Relaxed structures: Mo3S2Te4

Hydrostatic pressure was applied to Mo3S2Te4. The atoms and the lattice relaxed at each pressure.

Mo3S2Te4 (P3m1), unstable to distortion according to a learned potential, relaxed in r2SCAN+D3(BJ) (VASP):
{"group": "P3m1", "cell": {"a": 3.401, "c": 20.938}, "sites": [["Mo", "1a", 0, 0, 0.0034], ["Mo", "1a", 0, 0, 0.3469], ["Mo", "1b", "1/3", "2/3", 0.6605], ["S", "1b", "1/3", "2/3", 0.276], ["S", "1b", "1/3", "2/3", 0.4179], ["Te", "1a", 0, 0, 0.5722], ["Te", "1a", 0, 0, 0.7488], ["Te", "1b", "1/3", "2/3", 0.0917], ["Te", "1b", "1/3", "2/3", 0.9151]]}

Mo3S2Te4 (P3m1), unstable to distortion according to a learned potential, relaxed in rev-vdW-DF2 (Quantum ESPRESSO):
{"group": "P3m1", "cell": {"a": 3.403, "c": 20.996}, "sites": [["Mo", "1a", 0, 0, 0.0036], ["Mo", "1a", 0, 0, 0.3471], ["Mo", "1b", "1/3", "2/3", 0.6601], ["S", "1b", "1/3", "2/3", 0.2758], ["S", "1b", "1/3", "2/3", 0.4186], ["Te", "1a", 0, 0, 0.5713], ["Te", "1a", 0, 0, 0.7489], ["Te", "1b", "1/3", "2/3", 0.0924], ["Te", "1b", "1/3", "2/3", 0.9148]]}

Mo3S2Te4 (P3m1), unstable to distortion according to a learned potential, relaxed in LDA (GPAW):
{"group": "P3m1", "cell": {"a": 3.338, "c": 20.565}, "sites": [["Mo", "1a", 0, 0, 0.0005], ["Mo", "1a", 0, 0, 0.3498], ["Mo", "1b", "1/3", "2/3", 0.6605], ["S", "1b", "1/3", "2/3", 0.2779], ["S", "1b", "1/3", "2/3", 0.4219], ["Te", "1a", 0, 0, 0.5708], ["Te", "1a", 0, 0, 0.7502], ["Te", "1b", "1/3", "2/3", 0.0901], ["Te", "1b", "1/3", "2/3", 0.9108]]}

Mo3S2Te4 (P3m1), unstable to distortion according to a learned potential, relaxed in optPBE-vdW (VASP):
{"group": "P3m1", "cell": {"a": 3.446, "c": 21.455}, "sites": [["Mo", "1a", 0, 0, 0.0049], ["Mo", "1a", 0, 0, 0.3456], ["Mo", "1b", "1/3", "2/3", 0.6603], ["S", "1b", "1/3", "2/3", 0.2758], ["S", "1b", "1/3", "2/3", 0.4155], ["Te", "1a", 0, 0, 0.5731], ["Te", "1a", 0, 0, 0.7474], ["Te", "1b", "1/3", "2/3", 0.0921], ["Te", "1b", "1/3", "2/3", 0.9178]]}

Mo3S2Te4 (P3m1), unstable to distortion according to a learned potential, relaxed in HSE06+D3(BJ) (VASP):
{"group": "P3m1", "cell": {"a": 3.317, "c": 20.068}, "sites": [["Mo", "1a", 0, 0, 0.0012], ["Mo", "1a", 0, 0, 0.3476], ["Mo", "1b", "1/3", "2/3", 0.662], ["S", "1b", "1/3", "2/3", 0.2737], ["S", "1b", "1/3", "2/3", 0.4218], ["Te", "1a", 0, 0, 0.57], ["Te", "1a", 0, 0, 0.754], ["Te", "1b", "1/3", "2/3", 0.0933], ["Te", "1b", "1/3", "2/3", 0.9091]]}

Mo3S2Te4 (P3m1), unstable to distortion according to a learned potential, relaxed in vdW-DF-cx (SIESTA):
{"group": "P3m1", "cell": {"a": 3.408, "c": 20.868}, "sites": [["Mo", "1a", 0, 0, 0.0026], ["Mo", "1a", 0, 0, 0.3483], ["Mo", "1b", "1/3", "2/3", 0.66], ["S", "1b", "1/3", "2/3", 0.2765], ["S", "1b", "1/3", "2/3", 0.4203], ["Te", "1a", 0, 0, 0.5696], ["Te", "1a", 0, 0, 0.7503], ["Te", "1b", "1/3", "2/3", 0.0929], ["Te", "1b", "1/3", "2/3", 0.9122]]}

Mo3S2Te4 (P3m1), at 1.5 GPa, relaxed in r2SCAN+D3(BJ) (VASP):
{"group": "P3m1", "cell": {"a": 3.378, "c": 20.479}, "sites": [["Mo", "1a", 0, 0, 0.004], ["Mo", "1a", 0, 0, 0.3464], ["Mo", "1b", "1/3", "2/3", 0.6604], ["S", "1b", "1/3", "2/3", 0.2738], ["S", "1b", "1/3", "2/3", 0.419], ["Te", "1a", 0, 0, 0.5699], ["Te", "1a", 0, 0, 0.7509], ["Te", "1b", "1/3", "2/3", 0.0946], ["Te", "1b", "1/3", "2/3", 0.9135]]}

Mo3S2Te4 (P3m1), at 1.5 GPa, relaxed in rev-vdW-DF2 (Quantum ESPRESSO):
{"group": "P3m1", "cell": {"a": 3.383, "c": 20.498}, "sites": [["Mo", "1a", 0, 0, 0.0041], ["Mo", "1a", 0, 0, 0.3466], ["Mo", "1b", "1/3", "2/3", 0.6602], ["S", "1b", "1/3", "2/3", 0.2735], ["S", "1b", "1/3", "2/3", 0.4198], ["Te", "1a", 0, 0, 0.569], ["Te", "1a", 0, 0, 0.7513], ["Te", "1b", "1/3", "2/3", 0.0952], ["Te", "1b", "1/3", "2/3", 0.9129]]}

Mo3S2Te4 (P3m1), at 1.5 GPa, relaxed in optPBE-vdW (VASP):
{"group": "P3m1", "cell": {"a": 3.421, "c": 20.84}, "sites": [["Mo", "1a", 0, 0, 0.005], ["Mo", "1a", 0, 0, 0.3455], ["Mo", "1b", "1/3", "2/3", 0.6603], ["S", "1b", "1/3", "2/3", 0.2735], ["S", "1b", "1/3", "2/3", 0.4176], ["Te", "1a", 0, 0, 0.5703], ["Te", "1a", 0, 0, 0.7503], ["Te", "1b", "1/3", "2/3", 0.095], ["Te", "1b", "1/3", "2/3", 0.915]]}

Mo3S2Te4 (P3m1), at 1.5 GPa, relaxed in HSE06+D3(BJ) (VASP):
{"group": "P3m1", "cell": {"a": 3.299, "c": 19.787}, "sites": [["Mo", "1a", 0, 0, 0.0022], ["Mo", "1a", 0, 0, 0.3473], ["Mo", "1b", "1/3", "2/3", 0.6613], ["S", "1b", "1/3", "2/3", 0.2723], ["S", "1b", "1/3", "2/3", 0.4226], ["Te", "1a", 0, 0, 0.5679], ["Te", "1a", 0, 0, 0.7547], ["Te", "1b", "1/3", "2/3", 0.0957], ["Te", "1b", "1/3", "2/3", 0.9086]]}

Mo3S2Te4 (P3m1), at 1.5 GPa, relaxed in vdW-DF-cx (SIESTA):
{"group": "P3m1", "cell": {"a": 3.389, "c": 20.436}, "sites": [["Mo", "1a", 0, 0, 0.0039], ["Mo", "1a", 0, 0, 0.3473], ["Mo", "1b", "1/3", "2/3", 0.6597], ["S", "1b", "1/3", "2/3", 0.274], ["S", "1b", "1/3", "2/3", 0.4208], ["Te", "1a", 0, 0, 0.5673], ["Te", "1a", 0, 0, 0.752], ["Te", "1b", "1/3", "2/3", 0.0962], ["Te", "1b", "1/3", "2/3", 0.9115]]}

Mo3S2Te4 (P3m1), at 3 GPa, relaxed in r2SCAN+D3(BJ) (VASP):
{"group": "P3m1", "cell": {"a": 3.36, "c": 20.176}, "sites": [["Mo", "1a", 0, 0, 0.0042], ["Mo", "1a", 0, 0, 0.3462], ["Mo", "1b", "1/3", "2/3", 0.6604], ["S", "1b", "1/3", "2/3", 0.2726], ["S", "1b", "1/3", "2/3", 0.42], ["Te", "1a", 0, 0, 0.5684], ["Te", "1a", 0, 0, 0.7523], ["Te", "1b", "1/3", "2/3", 0.0963], ["Te", "1b", "1/3", "2/3", 0.9122]]}

Mo3S2Te4 (P3m1), at 3 GPa, relaxed in rev-vdW-DF2 (Quantum ESPRESSO):
{"group": "P3m1", "cell": {"a": 3.364, "c": 20.18}, "sites": [["Mo", "1a", 0, 0, 0.0042], ["Mo", "1a", 0, 0, 0.3464], ["Mo", "1b", "1/3", "2/3", 0.6602], ["S", "1b", "1/3", "2/3", 0.2722], ["S", "1b", "1/3", "2/3", 0.4209], ["Te", "1a", 0, 0, 0.5675], ["Te", "1a", 0, 0, 0.7528], ["Te", "1b", "1/3", "2/3", 0.0969], ["Te", "1b", "1/3", "2/3", 0.9115]]}

Mo3S2Te4 (P3m1), at 3 GPa, relaxed in optPBE-vdW (VASP):
{"group": "P3m1", "cell": {"a": 3.4, "c": 20.466}, "sites": [["Mo", "1a", 0, 0, 0.005], ["Mo", "1a", 0, 0, 0.3455], ["Mo", "1b", "1/3", "2/3", 0.6603], ["S", "1b", "1/3", "2/3", 0.2722], ["S", "1b", "1/3", "2/3", 0.419], ["Te", "1a", 0, 0, 0.5685], ["Te", "1a", 0, 0, 0.752], ["Te", "1b", "1/3", "2/3", 0.0968], ["Te", "1b", "1/3", "2/3", 0.9133]]}

Mo3S2Te4 (P3m1), at 3 GPa, relaxed in HSE06+D3(BJ) (VASP):
{"group": "P3m1", "cell": {"a": 3.284, "c": 19.6}, "sites": [["Mo", "1a", 0, 0, 0.0023], ["Mo", "1a", 0, 0, 0.3472], ["Mo", "1b", "1/3", "2/3", 0.6613], ["S", "1b", "1/3", "2/3", 0.2715], ["S", "1b", "1/3", "2/3", 0.4233], ["Te", "1a", 0, 0, 0.5669], ["Te", "1a", 0, 0, 0.7557], ["Te", "1b", "1/3", "2/3", 0.0967], ["Te", "1b", "1/3", "2/3", 0.9078]]}

Mo3S2Te4 (P3m1), at 3 GPa, relaxed in vdW-DF-cx (SIESTA):
{"group": "P3m1", "cell": {"a": 3.368, "c": 20.145}, "sites": [["Mo", "1a", 0, 0, 0.0043], ["Mo", "1a", 0, 0, 0.3469], ["Mo", "1b", "1/3", "2/3", 0.6597], ["S", "1b", "1/3", "2/3", 0.2725], ["S", "1b", "1/3", "2/3", 0.4216], ["Te", "1a", 0, 0, 0.5657], ["Te", "1a", 0, 0, 0.7535], ["Te", "1b", "1/3", "2/3", 0.0981], ["Te", "1b", "1/3", "2/3", 0.9103]]}

Mo3S2Te4 (P3m1), at 4.5 GPa, relaxed in r2SCAN+D3(BJ) (VASP):
{"group": "P3m1", "cell": {"a": 3.342, "c": 19.945}, "sites": [["Mo", "1a", 0, 0, 0.0044], ["Mo", "1a", 0, 0, 0.3461], ["Mo", "1b", "1/3", "2/3", 0.6603], ["S", "1b", "1/3", "2/3", 0.2716], ["S", "1b", "1/3", "2/3", 0.4209], ["Te", "1a", 0, 0, 0.5672], ["Te", "1a", 0, 0, 0.7534], ["Te", "1b", "1/3", "2/3", 0.0976], ["Te", "1b", "1/3", "2/3", 0.9112]]}

Mo3S2Te4 (P3m1), at 4.5 GPa, relaxed in rev-vdW-DF2 (Quantum ESPRESSO):
{"group": "P3m1", "cell": {"a": 3.346, "c": 19.948}, "sites": [["Mo", "1a", 0, 0, 0.0043], ["Mo", "1a", 0, 0, 0.3463], ["Mo", "1b", "1/3", "2/3", 0.6601], ["S", "1b", "1/3", "2/3", 0.2712], ["S", "1b", "1/3", "2/3", 0.4217], ["Te", "1a", 0, 0, 0.5662], ["Te", "1a", 0, 0, 0.754], ["Te", "1b", "1/3", "2/3", 0.0983], ["Te", "1b", "1/3", "2/3", 0.9104]]}

Mo3S2Te4 (P3m1), at 4.5 GPa, relaxed in LDA (GPAW):
{"group": "P3m1", "cell": {"a": 3.287, "c": 19.591}, "sites": [["Mo", "1a", 0, 0, 0.0031], ["Mo", "1a", 0, 0, 0.3474], ["Mo", "1b", "1/3", "2/3", 0.6602], ["S", "1b", "1/3", "2/3", 0.2719], ["S", "1b", "1/3", "2/3", 0.4234], ["Te", "1a", 0, 0, 0.5657], ["Te", "1a", 0, 0, 0.7547], ["Te", "1b", "1/3", "2/3", 0.0976], ["Te", "1b", "1/3", "2/3", 0.9086]]}

Mo3S2Te4 (P3m1), at 4.5 GPa, relaxed in optPBE-vdW (VASP):
{"group": "P3m1", "cell": {"a": 3.382, "c": 20.197}, "sites": [["Mo", "1a", 0, 0, 0.0051], ["Mo", "1a", 0, 0, 0.3455], ["Mo", "1b", "1/3", "2/3", 0.6602], ["S", "1b", "1/3", "2/3", 0.2713], ["S", "1b", "1/3", "2/3", 0.42], ["Te", "1a", 0, 0, 0.5671], ["Te", "1a", 0, 0, 0.7533], ["Te", "1b", "1/3", "2/3", 0.0982], ["Te", "1b", "1/3", "2/3", 0.912]]}

Mo3S2Te4 (P3m1), at 4.5 GPa, relaxed in HSE06+D3(BJ) (VASP):
{"group": "P3m1", "cell": {"a": 3.269, "c": 19.442}, "sites": [["Mo", "1a", 0, 0, 0.0026], ["Mo", "1a", 0, 0, 0.3471], ["Mo", "1b", "1/3", "2/3", 0.6611], ["S", "1b", "1/3", "2/3", 0.2707], ["S", "1b", "1/3", "2/3", 0.4239], ["Te", "1a", 0, 0, 0.5659], ["Te", "1a", 0, 0, 0.7563], ["Te", "1b", "1/3", "2/3", 0.0979], ["Te", "1b", "1/3", "2/3", 0.9072]]}

Mo3S2Te4 (P3m1), at 4.5 GPa, relaxed in vdW-DF-cx (SIESTA):
{"group": "P3m1", "cell": {"a": 3.35, "c": 19.941}, "sites": [["Mo", "1a", 0, 0, 0.0045], ["Mo", "1a", 0, 0, 0.3467], ["Mo", "1b", "1/3", "2/3", 0.6596], ["S", "1b", "1/3", "2/3", 0.2715], ["S", "1b", "1/3", "2/3", 0.4222], ["Te", "1a", 0, 0, 0.5646], ["Te", "1a", 0, 0, 0.7545], ["Te", "1b", "1/3", "2/3", 0.0995], ["Te", "1b", "1/3", "2/3", 0.9096]]}
